Relaxed structures from a DFT study of interstitial Ag in In2O3 (Ia-3)

They can include metastable forms and reference structures, such as a clean host or a free molecule. Learned potentials proposed many of the starting structures, and made any amorphous part.

A periodic cell (AgIn32O48, charge +1), relaxed in r2SCAN:
81
Lattice="0 0 -10.1568 0 10.1568 0 10.1568 0 0" pbc="T T T"
O 3.697 1.361 -9.245
O 6.496 3.749 -9.195
O 1.421 6.416 -9.192
O 8.704 8.794 -9.178
Ag 1.365 1.358 -8.802
O 9.138 1.436 -8.812
O 0.922 3.696 -8.806
O 3.732 4.123 -8.77
O 6.052 6.511 -8.82
O 4.137 8.709 -8.8
O 6.418 0.971 -8.742
O 8.806 6.04 -8.735
O 1.351 9.135 -8.726
In 5.075 2.539 -7.975
In 10.142 7.594 -7.946
In 7.947 0.006 -7.61
In 2.188 5.076 -7.624
In 7.25 5.088 -7.626
In 3.007 10.002 -7.497
In 5.11 7.584 -7.255
In 10.007 2.661 -7.156
O 1.359 0.92 -6.466
O 3.732 6.028 -6.516
O 6.424 9.185 -6.503
O 4.122 1.39 -6.433
O 6.029 3.645 -6.431
O 8.753 4.189 -6.439
O 0.968 6.495 -6.414
O 9.183 8.743 -6.423
O 8.709 1.36 -6.026
O 1.393 3.73 -6.042
O 6.507 6.41 -6.04
O 3.725 8.751 -5.97
In 2.539 2.187 -5.087
In 7.586 2.907 -5.053
In 5.074 5.072 -5.09
In 10.156 5.101 -5.05
In 2.536 7.249 -5.073
In 7.621 7.957 -5.08
In 5.114 10.155 -5.06
In 10.144 10.151 -5.064
O 6.512 1.342 -4.112
O 3.646 3.731 -4.134
O 8.725 6.426 -4.104
O 1.428 8.806 -4.123
O 4.123 6.506 -3.751
O 3.75 0.967 -3.668
O 0.971 1.421 -3.746
O 9.186 3.659 -3.739
O 6.412 4.123 -3.656
O 1.343 6.049 -3.652
O 6.059 8.724 -3.736
O 8.817 9.188 -3.644
In 5.089 2.535 -2.913
In 10.155 7.607 -2.906
In 2.907 5.109 -2.578
In 2.217 10.143 -2.568
In 7.256 10.153 -2.554
In 7.959 5.083 -2.542
In 0.007 2.552 -2.216
In 5.083 7.621 -2.205
O 8.793 0.984 -1.459
O 1.361 4.137 -1.454
O 6.04 1.426 -1.356
O 4.19 3.724 -1.411
O 6.427 6.059 -1.438
O 0.985 8.704 -1.369
O 3.739 9.182 -1.42
O 9.189 6.519 -1.346
O 1.435 1.35 -1.026
O 8.743 3.739 -0.98
O 3.66 6.424 -0.977
O 6.518 8.817 -0.973
In 2.662 3.009 -0.156
In 10 10 -0.163
In 7.595 2.216 -0.02
In 5.104 5.112 -0.008
In 10.151 5.098 -0.019
In 7.609 7.257 -0.009
In 2.552 7.946 0.001
In 5.097 10.145 -0.011

A periodic cell (AgIn32O48, charge +3, atomic moments summing to 1.8 μB), relaxed in r2SCAN:
81
Lattice="0 0 -10.1568 0 10.1568 0 10.1568 0 0" pbc="T T T"
O 3.55 1.329 -9.201
O 6.486 3.737 -9.189
O 1.413 6.417 -9.174
O 8.683 8.762 -9.162
Ag 1.26 1.258 -8.905
O 6.418 0.989 -8.75
O 9.208 1.386 -8.83
O 0.961 3.549 -8.833
O 3.73 4.106 -8.767
O 6.049 6.502 -8.822
O 4.114 8.71 -8.802
O 1.333 9.208 -8.774
O 8.819 5.999 -8.746
In 5.072 2.557 -7.947
In 10.108 7.562 -7.93
In 2.215 5.071 -7.606
In 7.239 5.088 -7.621
In 7.93 10.14 -7.598
In 3.033 9.991 -7.473
In 5.114 7.574 -7.256
In 9.992 2.687 -7.13
O 1.33 0.96 -6.613
O 3.742 6.026 -6.516
O 6.413 9.186 -6.508
O 4.108 1.394 -6.433
O 6.028 3.647 -6.42
O 8.748 4.196 -6.437
O 0.974 6.486 -6.425
O 9.187 8.745 -6.426
O 1.395 3.729 -6.055
O 8.71 1.36 -6.049
O 6.51 6.413 -6.045
O 3.726 8.746 -5.965
In 2.558 2.215 -5.091
In 5.087 5.086 -5.076
In 10.152 5.107 -5.051
In 2.543 7.238 -5.074
In 7.61 7.953 -5.076
In 5.112 10.151 -5.056
In 10.125 10.152 -5.071
In 7.576 2.906 -5.049
O 1.417 8.818 -4.163
O 6.503 1.341 -4.115
O 3.647 3.742 -4.136
O 8.719 6.423 -4.113
O 3.738 0.973 -3.676
O 0.989 1.413 -3.744
O 9.188 3.655 -3.75
O 6.415 4.119 -3.653
O 1.342 6.048 -3.66
O 4.119 6.509 -3.749
O 6.05 8.719 -3.74
O 8.814 9.196 -3.639
In 5.089 2.542 -2.925
In 10.147 7.591 -2.942
In 2.907 5.113 -2.587
In 7.954 5.087 -2.553
In 2.233 10.107 -2.6
In 7.22 10.146 -2.571
In 10.141 2.563 -2.233
In 5.087 7.61 -2.21
O 8.762 1 -1.48
O 1.361 4.113 -1.453
O 4.198 3.725 -1.416
O 6.423 6.05 -1.444
O 1 8.683 -1.401
O 3.736 9.186 -1.417
O 5.999 1.416 -1.345
O 9.197 6.523 -1.349
O 1.389 1.332 -0.954
O 8.746 3.736 -0.977
O 3.656 6.413 -0.976
O 6.523 8.813 -0.966
In 9.867 9.867 -0.296
In 2.689 3.033 -0.171
In 7.562 2.233 -0.056
In 5.108 5.11 -0.012
In 10.153 5.091 -0.037
In 7.592 7.22 -0.017
In 2.563 7.929 -0.022
In 5.091 10.124 -0.011

A periodic cell (AgIn32O48, charge +2, atomic moments summing to 0.9 μB), relaxed in r2SCAN:
81
Lattice="0 0 -10.1568 0 10.1568 0 10.1568 0 0" pbc="T T T"
In 2.553 7.934 -10.152
O 3.567 1.341 -9.216
O 6.489 3.736 -9.194
O 1.417 6.399 -9.192
O 8.682 8.782 -9.182
Ag 1.28 1.295 -8.908
O 6.42 0.984 -8.753
O 9.212 1.408 -8.824
O 0.925 3.655 -8.807
O 3.728 4.106 -8.774
O 6.044 6.5 -8.825
O 4.127 8.725 -8.791
O 8.803 6.03 -8.738
O 1.337 9.128 -8.74
In 5.061 2.546 -7.961
In 10.136 7.579 -7.945
In 2.193 5.073 -7.621
In 7.245 5.084 -7.626
In 7.946 10.147 -7.607
In 2.98 9.98 -7.473
In 5.109 7.575 -7.261
In 10.032 2.681 -7.128
O 1.347 0.937 -6.523
O 3.735 6.023 -6.522
O 6.42 9.185 -6.512
O 4.113 1.376 -6.445
O 6.025 3.641 -6.429
O 8.755 4.185 -6.444
O 0.965 6.488 -6.418
O 9.179 8.737 -6.43
O 8.714 1.365 -6.054
O 1.403 3.738 -6.034
O 6.504 6.408 -6.046
O 3.723 8.744 -5.969
In 2.545 2.19 -5.094
In 7.579 2.9 -5.056
In 5.074 5.073 -5.088
In 10.152 5.104 -5.051
In 2.535 7.237 -5.079
In 7.615 7.951 -5.082
In 5.112 10.148 -5.062
In 10.143 10.146 -5.08
O 6.507 1.336 -4.112
O 3.644 3.731 -4.137
O 8.717 6.419 -4.112
O 1.426 8.807 -4.144
O 0.973 1.414 -3.759
O 4.117 6.503 -3.753
O 3.748 0.963 -3.677
O 9.183 3.653 -3.748
O 6.41 4.113 -3.658
O 1.339 6.048 -3.659
O 6.053 8.717 -3.742
O 8.816 9.191 -3.648
In 5.081 2.534 -2.921
In 10.147 7.592 -2.934
In 2.902 5.11 -2.588
In 7.952 5.081 -2.55
In 2.223 10.129 -2.589
In 7.235 10.142 -2.566
In 0.003 2.552 -2.231
In 5.077 7.614 -2.209
O 8.777 0.978 -1.465
O 1.352 4.139 -1.461
O 4.182 3.714 -1.409
O 6.418 6.051 -1.445
O 0.997 8.673 -1.399
O 3.732 9.18 -1.417
O 6.016 1.421 -1.347
O 9.185 6.519 -1.349
O 1.421 1.348 -1.034
O 8.742 3.731 -0.986
O 3.655 6.416 -0.976
O 6.51 8.817 -0.97
In 9.932 9.888 -0.264
In 2.645 3.043 -0.165
In 7.584 2.224 -0.044
In 5.101 5.107 -0.013
In 10.142 5.093 -0.021
In 7.591 7.235 -0.017
In 5.078 10.135 -0.013

A periodic cell (AgIn64O96, charge +1), relaxed in r2SCAN:
161
Lattice="-10.1568 -10.1568 0 -10.1568 0 -10.1568 0 -10.1568 -10.1568" pbc="T T T"
O -11.61 -11.519 -19.331
Ag -18.952 -18.957 -18.955
O -14.261 -13.804 -18.966
O -16.589 -16.193 -18.923
In -13.043 -15.241 -17.77
In -12.376 -10.148 -17.763
In -15.245 -12.699 -17.433
In -10.31 -7.491 -17.314
O -16.584 -14.281 -16.67
O -13.901 -11.131 -16.661
O -16.194 -18.924 -16.59
O -14.281 -16.67 -16.583
O -11.139 -11.569 -16.583
O -8.792 -9.247 -16.611
O -18.923 -16.59 -16.194
O -13.82 -13.899 -16.207
O -11.6 -8.792 -16.18
In -12.699 -17.433 -15.245
In -15.241 -15.241 -15.241
In -17.77 -13.044 -15.24
In -12.706 -12.36 -15.236
In -10.169 -10.167 -15.218
In -7.622 -7.975 -15.231
In -10.154 -5.054 -15.199
O -13.804 -18.965 -14.26
O -16.67 -16.584 -14.281
O -11.584 -13.896 -14.273
O -8.732 -11.508 -14.27
O -13.813 -8.826 -14.273
O -11.131 -16.662 -13.901
O -16.207 -13.821 -13.899
O -14.273 -11.584 -13.896
O -9.194 -8.737 -13.893
O -11.127 -6.502 -13.888
O -13.899 -16.207 -13.82
O -18.966 -14.261 -13.805
O -8.827 -14.273 -13.812
O -11.506 -11.133 -13.813
O -6.415 -9.192 -13.816
In -15.241 -17.77 -13.043
In -10.162 -12.697 -13.041
In -17.433 -15.245 -12.699
In -12.36 -15.237 -12.706
In -13.042 -10.162 -12.697
In -7.963 -10.161 -12.699
In -2.903 -10.161 -12.707
In -12.351 -5.08 -12.687
In -10.148 -17.764 -12.376
In -15.237 -12.706 -12.36
In -5.079 -12.687 -12.352
In -10.16 -7.622 -12.349
O -11.519 -19.332 -11.61
O -8.792 -16.181 -11.601
O -13.896 -14.273 -11.584
O -16.584 -11.14 -11.568
O -6.418 -11.124 -11.586
O -11.503 -9.191 -11.585
O -8.82 -6.05 -11.586
O -11.133 -13.814 -11.506
O -19.332 -11.61 -11.518
O -9.19 -11.585 -11.503
O -14.27 -8.732 -11.508
O -4.115 -8.731 -11.502
O -6.053 -6.508 -11.505
O -11.12 -3.645 -11.492
O -11.568 -16.584 -11.139
O -16.661 -13.901 -11.131
O -6.502 -13.888 -11.128
O -13.814 -11.506 -11.133
O -3.644 -11.493 -11.12
O -8.735 -8.822 -11.13
O -11.585 -6.418 -11.123
In -7.491 -17.311 -10.31
In -10.167 -15.219 -10.169
In -5.053 -15.199 -10.153
In -12.697 -13.041 -10.162
In -7.622 -12.35 -10.16
In -15.219 -10.169 -10.167
In -10.161 -10.161 -10.161
In -5.084 -10.157 -10.156
In -12.699 -7.963 -10.161
In -2.562 -7.944 -10.168
In -7.625 -7.281 -10.161
In -10.156 -5.084 -10.156
In -5.086 -5.085 -10.166
In -12.707 -2.903 -10.16
In -17.763 -12.376 -10.148
O -8.737 -13.893 -9.194
O -11.585 -11.503 -9.19
O -16.611 -8.789 -9.248
O -6.509 -8.819 -9.192
O -13.816 -6.415 -9.192
O -3.662 -6.416 -9.19
O -8.736 -3.747 -9.186
O -9.245 -16.612 -8.792
O -14.273 -13.813 -8.827
O -16.18 -11.6 -8.791
O -6.049 -11.586 -8.82
O -11.13 -8.736 -8.821
O -1.024 -8.721 -8.805
O -9.192 -6.51 -8.819
O -11.508 -14.27 -8.732
O -8.821 -11.131 -8.735
O -13.893 -9.194 -8.737
O -3.747 -9.186 -8.735
O -6.423 -6.052 -8.741
O -11.503 -4.114 -8.731
O -8.804 -1.026 -8.72
In -10.161 -12.699 -7.963
In -15.232 -7.621 -7.974
In -5.091 -7.622 -7.963
In -10.169 -2.562 -7.944
In -7.974 -15.232 -7.622
In -12.35 -10.16 -7.622
In -7.28 -10.161 -7.625
In -7.963 -5.091 -7.621
In -2.911 -5.068 -7.63
In -17.313 -10.312 -7.488
In -10.161 -7.625 -7.281
In -5.043 -2.576 -7.255
O -13.888 -11.128 -6.502
O -8.819 -9.193 -6.509
O -11.505 -6.054 -6.508
O -6.425 -4.121 -6.507
O -9.193 -13.816 -6.415
O -11.123 -11.586 -6.417
O -6.052 -8.741 -6.423
O -4.12 -6.507 -6.424
O -1.404 -5.965 -6.433
O -9.191 -3.662 -6.416
O -6.508 -11.506 -6.053
O -8.741 -6.423 -6.052
O -11.586 -8.821 -6.049
O -3.648 -3.746 -6.036
O -6.432 -1.406 -5.963
In -12.687 -12.352 -5.079
In -15.199 -10.154 -5.053
In -10.156 -10.157 -5.083
In -5.085 -10.166 -5.086
In -7.622 -7.964 -5.091
In -10.166 -5.086 -5.085
In -5.085 -5.085 -5.085
In -7.63 -2.912 -5.067
In -2.575 -7.256 -5.044
O -8.731 -11.503 -4.114
O -6.507 -6.425 -4.121
O -1.432 -3.733 -4.096
O -6.416 -9.19 -3.661
O -9.186 -8.736 -3.747
O -6.037 -3.648 -3.745
O -4.097 -1.433 -3.733
O -11.493 -11.12 -3.644
O -3.745 -6.037 -3.648
In -10.16 -12.707 -2.902
In -5.067 -7.63 -2.911
In -7.944 -10.169 -2.561
In -7.255 -5.044 -2.575
O -5.964 -6.432 -1.405
O -3.733 -4.097 -1.433
O -8.721 -8.805 -1.025
In -0.163 -0.162 -0.162

A periodic cell (AgIn64O96, charge +3, atomic moments summing to 1.8 μB), relaxed in r2SCAN:
161
Lattice="-10.1568 -10.1568 0 -10.1568 0 -10.1568 0 -10.1568 -10.1568" pbc="T T T"
O -11.629 -11.545 -19.315
Ag -19.053 -19.054 -19.053
O -14.267 -13.814 -18.963
O -16.587 -16.21 -18.915
In -13.045 -15.247 -17.765
In -12.376 -10.169 -17.746
In -15.246 -12.701 -17.434
In -10.317 -7.474 -17.282
O -8.823 -9.207 -16.768
O -16.575 -14.284 -16.669
O -13.901 -11.135 -16.66
O -16.21 -18.917 -16.587
O -14.285 -16.669 -16.574
O -11.128 -11.564 -16.585
O -18.916 -16.587 -16.21
O -13.817 -13.897 -16.209
O -11.602 -8.793 -16.198
In -12.701 -17.434 -15.245
In -15.232 -15.232 -15.232
In -17.765 -13.045 -15.246
In -12.713 -12.365 -15.227
In -10.178 -10.167 -15.228
In -7.607 -7.953 -15.24
In -10.156 -5.049 -15.199
O -13.815 -18.963 -14.266
O -16.669 -16.575 -14.284
O -11.583 -13.895 -14.275
O -8.738 -11.495 -14.295
O -13.811 -8.831 -14.27
O -9.188 -8.732 -13.953
O -11.135 -16.66 -13.9
O -16.21 -13.817 -13.897
O -14.276 -11.582 -13.896
O -11.125 -6.51 -13.899
O -13.897 -16.209 -13.816
O -18.963 -14.266 -13.814
O -8.832 -14.27 -13.81
O -11.508 -11.128 -13.82
O -6.423 -9.187 -13.827
In -15.247 -17.765 -13.045
In -10.166 -12.695 -13.045
In -17.434 -15.246 -12.701
In -12.365 -15.227 -12.713
In -13.046 -10.165 -12.695
In -7.957 -10.168 -12.71
In -2.93 -10.163 -12.729
In -12.356 -5.083 -12.691
In -10.169 -17.746 -12.375
In -15.227 -12.713 -12.365
In -5.083 -12.691 -12.356
In -10.161 -7.623 -12.363
O -11.545 -19.316 -11.628
O -8.793 -16.199 -11.602
O -13.896 -14.276 -11.582
O -16.586 -11.129 -11.564
O -6.415 -11.131 -11.592
O -11.51 -9.185 -11.59
O -8.824 -6.048 -11.587
O -11.129 -13.821 -11.507
O -19.317 -11.628 -11.544
O -9.186 -11.59 -11.509
O -14.295 -8.737 -11.495
O -4.126 -8.734 -11.505
O -6.057 -6.507 -11.506
O -11.121 -3.63 -11.49
O -8.741 -8.823 -11.153
O -11.564 -16.586 -11.128
O -16.66 -13.901 -11.135
O -6.51 -13.899 -11.125
O -13.821 -11.507 -11.129
O -3.63 -11.49 -11.121
O -11.592 -6.415 -11.131
In -7.474 -17.281 -10.316
In -10.167 -15.227 -10.177
In -5.049 -15.199 -10.156
In -12.696 -13.046 -10.165
In -17.746 -12.377 -10.169
In -7.623 -12.363 -10.161
In -15.228 -10.178 -10.167
In -10.168 -10.168 -10.168
In -5.081 -10.166 -10.161
In -12.711 -7.957 -10.168
In -2.583 -7.929 -10.196
In -7.623 -7.285 -10.167
In -10.161 -5.081 -10.166
In -5.088 -5.087 -10.168
In -12.729 -2.93 -10.163
O -8.732 -13.952 -9.186
O -11.591 -11.509 -9.185
O -16.766 -8.822 -9.207
O -6.493 -8.823 -9.192
O -13.827 -6.423 -9.187
O -3.661 -6.417 -9.19
O -8.749 -3.686 -9.171
O -9.208 -16.766 -8.823
O -14.271 -13.81 -8.831
O -16.198 -11.602 -8.793
O -6.047 -11.588 -8.825
O -0.942 -8.766 -8.818
O -11.153 -8.741 -8.823
O -9.193 -6.493 -8.823
O -8.818 -0.942 -8.765
O -11.495 -14.294 -8.737
O -8.823 -11.153 -8.74
O -13.953 -9.187 -8.731
O -3.686 -9.171 -8.748
O -6.428 -6.051 -8.745
O -11.505 -4.126 -8.733
In -10.169 -12.71 -7.957
In -15.24 -7.607 -7.952
In -5.094 -7.616 -7.96
In -10.196 -2.583 -7.929
In -7.953 -15.241 -7.607
In -12.363 -10.161 -7.623
In -7.286 -10.167 -7.623
In -7.961 -5.094 -7.616
In -2.917 -5.064 -7.631
In -17.281 -10.317 -7.474
In -10.167 -7.624 -7.285
In -5.042 -2.585 -7.255
O -13.899 -11.125 -6.51
O -8.824 -9.192 -6.492
O -11.507 -6.058 -6.506
O -6.427 -4.119 -6.508
O -9.188 -13.827 -6.423
O -11.131 -11.592 -6.414
O -6.051 -8.745 -6.427
O -4.119 -6.508 -6.426
O -1.407 -5.957 -6.434
O -9.191 -3.661 -6.417
O -6.507 -11.507 -6.057
O -8.745 -6.428 -6.05
O -11.588 -8.825 -6.047
O -3.65 -3.747 -6.039
O -6.434 -1.407 -5.956
In -12.691 -12.356 -5.083
In -10.166 -10.161 -5.08
In -5.087 -10.168 -5.088
In -7.617 -7.961 -5.093
In -10.168 -5.088 -5.087
In -5.086 -5.086 -5.085
In -7.631 -2.917 -5.064
In -15.199 -10.156 -5.048
In -2.585 -7.256 -5.042
O -8.734 -11.505 -4.125
O -6.509 -6.427 -4.119
O -1.442 -3.741 -4.1
O -6.418 -9.191 -3.66
O -9.172 -8.749 -3.684
O -6.04 -3.65 -3.747
O -4.101 -1.441 -3.741
O -11.49 -11.121 -3.63
O -3.747 -6.04 -3.649
In -10.163 -12.729 -2.93
In -5.065 -7.631 -2.917
In -7.93 -10.197 -2.582
In -7.256 -5.042 -2.585
O -5.956 -6.434 -1.406
O -3.741 -4.101 -1.441
O -8.766 -8.818 -0.939
In -0.289 -0.288 -0.287

A periodic cell (AgIn64O96, charge +2, atomic moments summing to 0.9 μB), relaxed in r2SCAN:
161
Lattice="-10.1568 -10.1568 0 -10.1568 0 -10.1568 0 -10.1568 -10.1568" pbc="T T T"
O -11.627 -11.531 -19.325
Ag -19.027 -19.014 -19.068
O -14.267 -13.81 -18.966
O -16.594 -16.201 -18.922
In -13.049 -15.244 -17.768
In -12.357 -10.167 -17.75
In -15.242 -12.696 -17.434
In -10.278 -7.477 -17.285
O -16.579 -14.279 -16.671
O -13.894 -11.128 -16.664
O -8.81 -9.217 -16.669
O -16.214 -18.928 -16.594
O -14.289 -16.667 -16.576
O -11.128 -11.572 -16.583
O -18.905 -16.575 -16.191
O -13.819 -13.895 -16.208
O -11.595 -8.788 -16.203
In -12.702 -17.433 -15.246
In -15.237 -15.232 -15.232
In -17.766 -13.04 -15.245
In -12.708 -12.361 -15.231
In -10.172 -10.164 -15.219
In -7.616 -7.965 -15.228
In -10.155 -5.048 -15.2
O -13.811 -18.964 -14.265
O -16.666 -16.579 -14.28
O -11.582 -13.893 -14.274
O -8.733 -11.5 -14.282
O -13.81 -8.825 -14.27
O -11.133 -16.659 -13.903
O -16.211 -13.816 -13.896
O -14.277 -11.582 -13.895
O -9.193 -8.734 -13.912
O -11.126 -6.504 -13.895
O -13.896 -16.206 -13.818
O -18.964 -14.262 -13.812
O -8.831 -14.27 -13.815
O -11.51 -11.126 -13.815
O -6.418 -9.189 -13.82
In -15.242 -17.766 -13.044
In -10.163 -12.692 -13.043
In -17.435 -15.245 -12.698
In -12.361 -15.228 -12.71
In -13.051 -10.162 -12.692
In -7.96 -10.162 -12.701
In -2.915 -10.162 -12.723
In -12.355 -5.081 -12.691
In -10.152 -17.754 -12.389
In -15.237 -12.707 -12.361
In -5.083 -12.687 -12.357
In -10.164 -7.622 -12.354
O -11.527 -19.328 -11.616
O -8.804 -16.169 -11.609
O -13.896 -14.272 -11.584
O -16.595 -11.135 -11.563
O -6.411 -11.121 -11.587
O -11.518 -9.182 -11.584
O -8.822 -6.053 -11.588
O -11.136 -13.809 -11.507
O -19.314 -11.634 -11.542
O -9.19 -11.58 -11.505
O -14.306 -8.736 -11.496
O -4.109 -8.729 -11.504
O -6.052 -6.508 -11.505
O -11.121 -3.637 -11.493
O -11.559 -16.585 -11.139
O -16.659 -13.901 -11.129
O -6.507 -13.89 -11.129
O -13.828 -11.503 -11.126
O -3.632 -11.493 -11.125
O -8.741 -8.822 -11.135
O -11.596 -6.416 -11.127
In -7.507 -17.266 -10.32
In -10.171 -15.209 -10.171
In -5.055 -15.197 -10.158
In -12.702 -13.038 -10.163
In -7.621 -12.347 -10.163
In -15.248 -10.174 -10.165
In -10.171 -10.158 -10.163
In -5.067 -10.161 -10.159
In -12.722 -7.956 -10.167
In -2.556 -7.932 -10.191
In -7.62 -7.287 -10.164
In -10.159 -5.09 -10.162
In -5.084 -5.087 -10.167
In -12.72 -2.922 -10.163
In -17.761 -12.388 -10.147
O -8.735 -13.904 -9.193
O -11.595 -11.498 -9.188
O -16.762 -8.809 -9.211
O -6.48 -8.821 -9.196
O -13.837 -6.42 -9.187
O -3.647 -6.418 -9.195
O -8.74 -3.746 -9.184
O -9.231 -16.647 -8.798
O -14.276 -13.813 -8.828
O -16.199 -11.589 -8.785
O -6.04 -11.581 -8.825
O -0.917 -8.751 -8.815
O -11.165 -8.735 -8.824
O -9.192 -6.517 -8.824
O -11.504 -14.27 -8.734
O -8.822 -11.131 -8.741
O -13.959 -9.182 -8.736
O -3.675 -9.172 -8.747
O -6.418 -6.057 -8.742
O -11.507 -4.121 -8.735
O -8.819 -1.024 -8.731
In -10.165 -12.693 -7.962
In -15.259 -7.606 -7.953
In -5.077 -7.618 -7.965
In -10.175 -2.581 -7.94
In -7.968 -15.22 -7.617
In -12.374 -10.155 -7.627
In -7.278 -10.16 -7.629
In -7.962 -5.101 -7.622
In -2.906 -5.064 -7.63
In -17.343 -10.329 -7.465
In -10.17 -7.627 -7.287
In -5.049 -2.578 -7.258
O -13.9 -11.125 -6.508
O -8.821 -9.192 -6.513
O -11.511 -6.055 -6.509
O -6.427 -4.123 -6.511
O -9.194 -13.812 -6.418
O -11.135 -11.582 -6.421
O -6.044 -8.74 -6.431
O -4.112 -6.505 -6.429
O -1.396 -5.965 -6.438
O -9.19 -3.666 -6.419
O -6.503 -11.503 -6.057
O -11.595 -8.823 -6.053
O -8.747 -6.427 -6.055
O -3.649 -3.745 -6.042
O -6.437 -1.409 -5.957
In -12.691 -12.351 -5.085
In -15.204 -10.153 -5.055
In -10.162 -10.157 -5.092
In -5.081 -10.164 -5.089
In -7.619 -7.962 -5.101
In -10.169 -5.086 -5.089
In -5.084 -5.085 -5.09
In -7.634 -2.917 -5.068
In -2.575 -7.255 -5.047
O -8.735 -11.502 -4.125
O -6.509 -6.424 -4.125
O -1.44 -3.737 -4.102
O -6.037 -3.647 -3.751
O -6.417 -9.19 -3.668
O -9.183 -8.74 -3.739
O -3.748 -6.039 -3.651
O -4.099 -1.434 -3.74
O -11.49 -11.118 -3.639
In -10.163 -12.721 -2.924
In -5.072 -7.628 -2.917
In -7.937 -10.178 -2.582
In -7.256 -5.038 -2.586
O -5.97 -6.432 -1.406
O -3.74 -4.099 -1.44
O -8.731 -8.798 -1.028
In -0.227 -0.263 -0.25

A periodic cell (AgIn32O48, charge +3, net moment 2 μB), relaxed in HSE06:
81
Lattice="0 0 -10.1568 0 10.1568 0 10.1568 0 0" pbc="T T T"
O 3.54 1.338 -9.204
O 6.483 3.737 -9.189
O 1.409 6.42 -9.173
O 8.689 8.761 -9.166
Ag 1.257 1.256 -8.907
O 6.421 0.99 -8.755
O 9.219 1.383 -8.825
O 0.958 3.538 -8.824
O 3.728 4.109 -8.771
O 6.054 6.499 -8.82
O 4.115 8.719 -8.798
O 1.339 9.22 -8.778
O 8.816 6.008 -8.746
In 5.071 2.557 -7.95
In 10.11 7.562 -7.93
In 2.212 5.071 -7.605
In 7.242 5.085 -7.622
In 7.935 10.142 -7.598
In 3.04 10 -7.478
In 5.114 7.572 -7.258
In 10.001 2.683 -7.122
O 1.339 0.958 -6.624
O 3.738 6.03 -6.513
O 6.417 9.184 -6.506
O 4.11 1.391 -6.435
O 6.031 3.649 -6.425
O 8.751 4.188 -6.437
O 0.974 6.482 -6.426
O 9.182 8.745 -6.431
O 1.392 3.727 -6.054
O 8.719 1.364 -6.048
O 6.506 6.414 -6.049
O 3.726 8.749 -5.973
In 2.557 2.212 -5.091
In 5.082 5.081 -5.081
In 2.54 7.241 -5.077
In 7.612 7.951 -5.076
In 10.132 10.146 -5.077
In 5.114 10.152 -5.055
In 7.573 2.904 -5.05
In 10.152 5.107 -5.05
O 1.418 8.815 -4.155
O 6.5 1.342 -4.11
O 3.65 3.737 -4.132
O 8.723 6.422 -4.109
O 3.737 0.973 -3.68
O 0.989 1.408 -3.741
O 9.184 3.657 -3.747
O 6.414 4.113 -3.657
O 1.343 6.053 -3.663
O 4.114 6.505 -3.749
O 6.053 8.722 -3.74
O 8.816 9.194 -3.648
In 5.085 2.539 -2.922
In 10.144 7.591 -2.939
In 2.905 5.113 -2.59
In 7.952 5.086 -2.552
In 2.233 10.109 -2.6
In 7.224 10.144 -2.572
In 10.143 2.564 -2.228
In 5.087 7.61 -2.211
O 8.762 0.997 -1.474
O 4.19 3.726 -1.413
O 1.365 4.114 -1.443
O 6.423 6.053 -1.44
O 0.997 8.689 -1.401
O 3.731 9.181 -1.417
O 6.008 1.416 -1.347
O 9.194 6.514 -1.348
O 8.746 3.731 -0.981
O 3.657 6.416 -0.979
O 6.515 8.815 -0.969
O 1.385 1.338 -0.942
In 9.86 9.86 -0.302
In 2.685 3.04 -0.162
In 7.562 2.233 -0.053
In 5.108 5.113 -0.011
In 10.147 5.085 -0.031
In 7.591 7.223 -0.019
In 2.565 7.934 -0.019
In 5.086 10.13 -0.016

A periodic cell (AgIn32O48, charge +2, net moment 1 μB), relaxed in HSE06:
81
Lattice="0 0 -10.1568 0 10.1568 0 10.1568 0 0" pbc="T T T"
In 2.555 7.931 -10.153
O 3.546 1.345 -9.212
O 6.488 3.734 -9.192
O 1.415 6.4 -9.19
O 8.683 8.782 -9.179
Ag 1.279 1.289 -8.92
O 6.424 0.989 -8.757
O 9.234 1.4 -8.822
O 0.931 3.648 -8.801
O 3.727 4.102 -8.778
O 6.043 6.497 -8.823
O 4.125 8.73 -8.79
O 8.802 6.035 -8.741
O 1.341 9.129 -8.743
In 5.062 2.546 -7.961
In 10.137 7.579 -7.945
In 2.194 5.072 -7.622
In 7.245 5.086 -7.626
In 7.944 10.148 -7.606
In 2.981 9.979 -7.473
In 5.109 7.578 -7.26
In 10.03 2.681 -7.128
O 1.352 0.94 -6.533
O 3.732 6.026 -6.519
O 6.422 9.184 -6.508
O 4.111 1.374 -6.45
O 6.028 3.645 -6.433
O 8.752 4.183 -6.442
O 0.97 6.486 -6.42
O 9.179 8.744 -6.433
O 8.717 1.368 -6.059
O 1.398 3.732 -6.039
O 6.501 6.412 -6.05
O 3.724 8.742 -5.97
In 2.546 2.189 -5.094
In 7.579 2.9 -5.057
In 5.074 5.073 -5.089
In 10.15 5.104 -5.053
In 2.535 7.239 -5.076
In 7.615 7.954 -5.083
In 10.144 10.149 -5.081
In 5.112 10.15 -5.065
O 6.505 1.337 -4.111
O 3.649 3.727 -4.135
O 8.72 6.421 -4.108
O 1.422 8.808 -4.139
O 0.977 1.412 -3.758
O 4.115 6.499 -3.75
O 3.746 0.967 -3.68
O 9.181 3.656 -3.745
O 6.413 4.111 -3.663
O 1.339 6.049 -3.663
O 6.054 8.721 -3.741
O 8.815 9.19 -3.653
In 5.084 2.535 -2.921
In 10.146 7.592 -2.931
In 2.903 5.111 -2.589
In 2.222 10.132 -2.587
In 7.234 10.142 -2.565
In 7.953 5.079 -2.549
In 0 2.55 -2.232
In 5.076 7.615 -2.208
O 8.772 0.978 -1.458
O 1.355 4.134 -1.455
O 4.183 3.719 -1.414
O 6.421 6.053 -1.441
O 0.997 8.679 -1.397
O 3.727 9.18 -1.411
O 6.016 1.419 -1.348
O 9.183 6.512 -1.348
O 1.414 1.353 -1.026
O 8.746 3.725 -0.985
O 3.66 6.418 -0.978
O 6.503 8.815 -0.972
In 9.921 9.881 -0.266
In 2.653 3.047 -0.169
In 7.58 2.222 -0.044
In 5.103 5.106 -0.014
In 10.142 5.089 -0.016
In 7.589 7.237 -0.015
In 5.077 10.138 -0.012
